Crystal record: Sr2AuGa (R3m)

Sr2AuGa was built from Sr2CuGa (R3m) by replacing Cu by Au.

r2SCAN: meta-GGA DFT (VASP), gave the structure
HSE06: hybrid DFT (VASP), at the r2SCAN geometry
PBEsol: plane-wave DFT (GPAW), relaxed for itself
PET-OMat-S: machine-learned potential, relaxed for itself

Computing times, on virtual CPUs of a shared Intel Xeon server
Method | k-points | One run
r2SCAN (VASP) | 10×10×10 | not given
r2SCAN (GPAW) | 10×10×10 | 8.7 min on 6 CPUs
PBEsol (GPAW) | 10×10×10 | 2.1 min on 6 CPUs
MS-B86bl (VASP) | 10×10×10 | not given
TPSS (VASP) | 10×10×10 | not given
HSE06 (VASP) | 8×8×8 | not given
PET-OMat-S | n/a | under 1 s on 1 CPU
One run is the wall time to compute the 4-atom cell from scratch, at fixed geometry with those k-points, plus any analysis of its bands, orbitals and charges, which differs between methods. HSE06 (VASP) takes its exact exchange from every second k-point along each axis.

The Fermi velocity is from interpolated bands, which at times puts it 10 to 20% too low. HSE06 tends to make a metal's bands too wide and its moments too large, so a GGA is often nearer to measurement. The density of states is a broadened average over interpolated bands, and can be 20% or more from the value at the Fermi level itself.

The crystal is trigonal, R3m (No. 160, hexagonal axes), with a = 4.538 Å, c = 23.924 Å. Its sites are Au 3a (0, 0, 0.4181); Ga 3a (0, 0, 0.7517); Sr 3a (0, 0, 0.0009), 3a (0, 0, 0.1691).

At 0 K, PET-OMat-S finds no imaginary vibration in a supercell of 32 atoms.

Property | r2SCAN | HSE06 | PBEsol | PET-OMat-S
Formation energy (eV/atom) | −0.593 | n/a | −0.538 | −0.540
Volume per atom (Å³) | 35.56 | n/a | 33.99 | 36.00
Bulk modulus (GPa) | n/a | n/a | n/a | 14
Density of states at E_F (states/eV per atom) | 0.71 | 0.53 | 0.70 | n/a
Mean Fermi velocity (10⁵ m/s) | 3.8 | 5.2 | 3.8 | n/a

It has no band gap in r2SCAN. It has none in HSE06 either.